Relaxed structures: HfMgTi2Bi2

In HfMgTi2Bi2, every Bi atom was replaced by P, As or Sb. Each began in the structure of HfMgTi2Bi2, and the atoms and the lattice relaxed within its symmetry.

HfMgTi2Bi2 (I4mm), relaxed in r2SCAN (VASP):
{"group": "I4mm", "cell": {"a": 4.319, "c": 14.443}, "sites": [["Bi", "2a", 0, 0, 0.1753], ["Bi", "2a", 0, 0, 0.465], ["Hf", "2a", 0, 0, 0.9602], ["Mg", "2a", 0, 0, 0.6735], ["Ti", "4b", 0, 0.5, 0.323]]}

HfMgTi2Bi2 (I4mm), relaxed in PBEsol (VASP):
{"group": "I4mm", "cell": {"a": 4.282, "c": 14.341}, "sites": [["Bi", "2a", 0, 0, 0.175], ["Bi", "2a", 0, 0, 0.465], ["Hf", "2a", 0, 0, 0.9603], ["Mg", "2a", 0, 0, 0.6735], ["Ti", "4b", 0, 0.5, 0.3231]]}

HfMgTi2Bi2 (I4mm), relaxed in vdW-DF-C09 (SIESTA):
{"group": "I4mm", "cell": {"a": 4.308, "c": 14.378}, "sites": [["Bi", "2a", 0, 0, 0.1743], ["Bi", "2a", 0, 0, 0.4666], ["Hf", "2a", 0, 0, 0.959], ["Mg", "2a", 0, 0, 0.6747], ["Ti", "4b", 0, 0.5, 0.3228]]}

HfMgTi2P2 (I4mm), relaxed in PBEsol (VASP):
{"group": "I4mm", "cell": {"a": 3.722, "c": 13.773}, "sites": [["Hf", "2a", 0, 0, 0.9974], ["Mg", "2a", 0, 0, 0.6442], ["P", "2a", 0, 0, 0.1892], ["P", "2a", 0, 0, 0.4485], ["Ti", "4b", 0, 0.5, 0.3204]]}

HfMgTi2P2 (I4mm), relaxed in vdW-DF-C09 (SIESTA):
{"group": "I4mm", "cell": {"a": 3.739, "c": 13.836}, "sites": [["Hf", "2a", 0, 0, 0.9972], ["Mg", "2a", 0, 0, 0.6444], ["P", "2a", 0, 0, 0.1886], ["P", "2a", 0, 0, 0.4494], ["Ti", "4b", 0, 0.5, 0.3202]]}

HfMgTi2As2 (I4mm), relaxed in PBEsol (VASP):
{"group": "I4mm", "cell": {"a": 3.834, "c": 14.072}, "sites": [["As", "2a", 0, 0, 0.1869], ["As", "2a", 0, 0, 0.451], ["Hf", "2a", 0, 0, 0.993], ["Mg", "2a", 0, 0, 0.647], ["Ti", "4b", 0, 0.5, 0.3211]]}

HfMgTi2As2 (I4mm), relaxed in vdW-DF-C09 (SIESTA):
{"group": "I4mm", "cell": {"a": 3.854, "c": 14.13}, "sites": [["As", "2a", 0, 0, 0.186], ["As", "2a", 0, 0, 0.4523], ["Hf", "2a", 0, 0, 0.9921], ["Mg", "2a", 0, 0, 0.6475], ["Ti", "4b", 0, 0.5, 0.3211]]}

HfMgTi2Sb2 (I4mm), relaxed in PBEsol (VASP):
{"group": "I4mm", "cell": {"a": 4.156, "c": 14.252}, "sites": [["Hf", "2a", 0, 0, 0.9734], ["Mg", "2a", 0, 0, 0.6619], ["Sb", "2a", 0, 0, 0.1809], ["Sb", "2a", 0, 0, 0.4581], ["Ti", "4b", 0, 0.5, 0.3229]]}

HfMgTi2Sb2 (I4mm), relaxed in vdW-DF-C09 (SIESTA):
{"group": "I4mm", "cell": {"a": 4.178, "c": 14.296}, "sites": [["Hf", "2a", 0, 0, 0.9723], ["Mg", "2a", 0, 0, 0.6629], ["Sb", "2a", 0, 0, 0.1801], ["Sb", "2a", 0, 0, 0.4595], ["Ti", "4b", 0, 0.5, 0.3227]]}

HfMgTi2Sb2 (I4mm), held on the lattice of HfMgTi2Bi2, relaxed in r2SCAN (VASP):
{"group": "I4mm", "cell": {"a": 4.317, "c": 14.455}, "sites": [["Hf", "2a", 0, 0, 0.9679], ["Mg", "2a", 0, 0, 0.6655], ["Sb", "2a", 0, 0, 0.1813], ["Sb", "2a", 0, 0, 0.4581], ["Ti", "4b", 0, 0.5, 0.3236]]}

HfMgTi2Sb2 (I4mm), held on the lattice of HfMgTi2Bi2, relaxed in PBEsol (VASP):
{"group": "I4mm", "cell": {"a": 4.279, "c": 14.358}, "sites": [["Hf", "2a", 0, 0, 0.9684], ["Mg", "2a", 0, 0, 0.6647], ["Sb", "2a", 0, 0, 0.1817], ["Sb", "2a", 0, 0, 0.4577], ["Ti", "4b", 0, 0.5, 0.3238]]}

HfMgTi2Sb2 (I4mm), held on the lattice of HfMgTi2Bi2, relaxed in vdW-DF-C09 (SIESTA):
{"group": "I4mm", "cell": {"a": 4.307, "c": 14.385}, "sites": [["Hf", "2a", 0, 0, 0.967], ["Mg", "2a", 0, 0, 0.6662], ["Sb", "2a", 0, 0, 0.1809], ["Sb", "2a", 0, 0, 0.4591], ["Ti", "4b", 0, 0.5, 0.3234]]}
